Relaxed structures: Pb4SnSe2Te3

Hydrostatic pressure was applied to Pb4SnSe2Te3. The atoms and the lattice relaxed at each pressure.

Pb4SnSe2Te3 (R3m), relaxed in HSE06 (VASP):
{"group": "R3m", "cell": {"a": 4.483, "c": 54.915}, "sites": [["Pb", "3a", 0, 0, 0.1958], ["Pb", "3a", 0, 0, 0.4042], ["Pb", "3a", 0, 0, 0.5998], ["Pb", "3a", 0, 0, 0.8], ["Se", "3a", 0, 0, 0.1011], ["Se", "3a", 0, 0, 0.4973], ["Sn", "3a", 0, 0, 0.0019], ["Te", "3a", 0, 0, 0.3013], ["Te", "3a", 0, 0, 0.7011], ["Te", "3a", 0, 0, 0.8974]]}

Pb4SnSe2Te3 (R3m), at 1 GPa, relaxed in HSE06 (VASP):
{"group": "R3m", "cell": {"a": 4.451, "c": 54.563}, "sites": [["Pb", "3a", 0, 0, 0.1957], ["Pb", "3a", 0, 0, 0.4041], ["Pb", "3a", 0, 0, 0.5997], ["Pb", "3a", 0, 0, 0.7999], ["Se", "3a", 0, 0, 0.1012], ["Se", "3a", 0, 0, 0.4974], ["Sn", "3a", 0, 0, 0.0018], ["Te", "3a", 0, 0, 0.3014], ["Te", "3a", 0, 0, 0.7012], ["Te", "3a", 0, 0, 0.8974]]}

Pb4SnSe2Te3 (R3m), at 1 GPa, relaxed in PBEsol (VASP):
{"group": "R3m", "cell": {"a": 4.409, "c": 53.961}, "sites": [["Pb", "3a", 0, 0, 0.1952], ["Pb", "3a", 0, 0, 0.4042], ["Pb", "3a", 0, 0, 0.5994], ["Pb", "3a", 0, 0, 0.7997], ["Se", "3a", 0, 0, 0.1016], ["Se", "3a", 0, 0, 0.4975], ["Sn", "3a", 0, 0, 0.0018], ["Te", "3a", 0, 0, 0.3016], ["Te", "3a", 0, 0, 0.7016], ["Te", "3a", 0, 0, 0.8974]]}

Pb4SnSe2Te3 (R3m), at 1 GPa, relaxed in r2SCAN (VASP):
{"group": "R3m", "cell": {"a": 4.467, "c": 54.649}, "sites": [["Pb", "3a", 0, 0, 0.1954], ["Pb", "3a", 0, 0, 0.4041], ["Pb", "3a", 0, 0, 0.5996], ["Pb", "3a", 0, 0, 0.7998], ["Se", "3a", 0, 0, 0.1015], ["Se", "3a", 0, 0, 0.4975], ["Sn", "3a", 0, 0, 0.0018], ["Te", "3a", 0, 0, 0.3016], ["Te", "3a", 0, 0, 0.7014], ["Te", "3a", 0, 0, 0.8974]]}

Pb4SnSe2Te3 (R3m), at 2 GPa, relaxed in HSE06 (VASP):
{"group": "R3m", "cell": {"a": 4.423, "c": 54.194}, "sites": [["Pb", "3a", 0, 0, 0.1955], ["Pb", "3a", 0, 0, 0.404], ["Pb", "3a", 0, 0, 0.5996], ["Pb", "3a", 0, 0, 0.7998], ["Se", "3a", 0, 0, 0.1014], ["Se", "3a", 0, 0, 0.4976], ["Sn", "3a", 0, 0, 0.0017], ["Te", "3a", 0, 0, 0.3016], ["Te", "3a", 0, 0, 0.7013], ["Te", "3a", 0, 0, 0.8975]]}

Pb4SnSe2Te3 (R3m), at 2 GPa, relaxed in PBEsol (VASP):
{"group": "R3m", "cell": {"a": 4.383, "c": 53.625}, "sites": [["Pb", "3a", 0, 0, 0.1952], ["Pb", "3a", 0, 0, 0.4042], ["Pb", "3a", 0, 0, 0.5994], ["Pb", "3a", 0, 0, 0.7997], ["Se", "3a", 0, 0, 0.1016], ["Se", "3a", 0, 0, 0.4975], ["Sn", "3a", 0, 0, 0.0018], ["Te", "3a", 0, 0, 0.3016], ["Te", "3a", 0, 0, 0.7016], ["Te", "3a", 0, 0, 0.8974]]}

Pb4SnSe2Te3 (R3m), at 2 GPa, relaxed in r2SCAN (VASP):
{"group": "R3m", "cell": {"a": 4.439, "c": 54.298}, "sites": [["Pb", "3a", 0, 0, 0.1953], ["Pb", "3a", 0, 0, 0.4041], ["Pb", "3a", 0, 0, 0.5995], ["Pb", "3a", 0, 0, 0.7997], ["Se", "3a", 0, 0, 0.1015], ["Se", "3a", 0, 0, 0.4975], ["Sn", "3a", 0, 0, 0.0018], ["Te", "3a", 0, 0, 0.3016], ["Te", "3a", 0, 0, 0.7015], ["Te", "3a", 0, 0, 0.8974]]}

Pb4SnSe2Te3 (R3m), at 4 GPa, relaxed in HSE06 (VASP):
{"group": "R3m", "cell": {"a": 4.373, "c": 53.547}, "sites": [["Pb", "3a", 0, 0, 0.2003], ["Pb", "3a", 0, 0, 0.4005], ["Pb", "3a", 0, 0, 0.596], ["Pb", "3a", 0, 0, 0.8047], ["Se", "3a", 0, 0, 0.5024], ["Se", "3a", 0, 0, 0.8985], ["Sn", "3a", 0, 0, 0.9983], ["Te", "3a", 0, 0, 0.1025], ["Te", "3a", 0, 0, 0.2986], ["Te", "3a", 0, 0, 0.6983]]}

Pb4SnSe2Te3 (R3m), at 4 GPa, relaxed in PBEsol (VASP):
{"group": "R3m", "cell": {"a": 4.336, "c": 53.023}, "sites": [["Pb", "3a", 0, 0, 0.2003], ["Pb", "3a", 0, 0, 0.4006], ["Pb", "3a", 0, 0, 0.5957], ["Pb", "3a", 0, 0, 0.8049], ["Se", "3a", 0, 0, 0.5026], ["Se", "3a", 0, 0, 0.8984], ["Sn", "3a", 0, 0, 0.9982], ["Te", "3a", 0, 0, 0.1027], ["Te", "3a", 0, 0, 0.2984], ["Te", "3a", 0, 0, 0.6983]]}

Pb4SnSe2Te3 (R3m), at 4 GPa, relaxed in r2SCAN (VASP):
{"group": "R3m", "cell": {"a": 4.39, "c": 53.663}, "sites": [["Pb", "3a", 0, 0, 0.2003], ["Pb", "3a", 0, 0, 0.4005], ["Pb", "3a", 0, 0, 0.5959], ["Pb", "3a", 0, 0, 0.8048], ["Se", "3a", 0, 0, 0.5025], ["Se", "3a", 0, 0, 0.8984], ["Sn", "3a", 0, 0, 0.9982], ["Te", "3a", 0, 0, 0.1026], ["Te", "3a", 0, 0, 0.2985], ["Te", "3a", 0, 0, 0.6983]]}
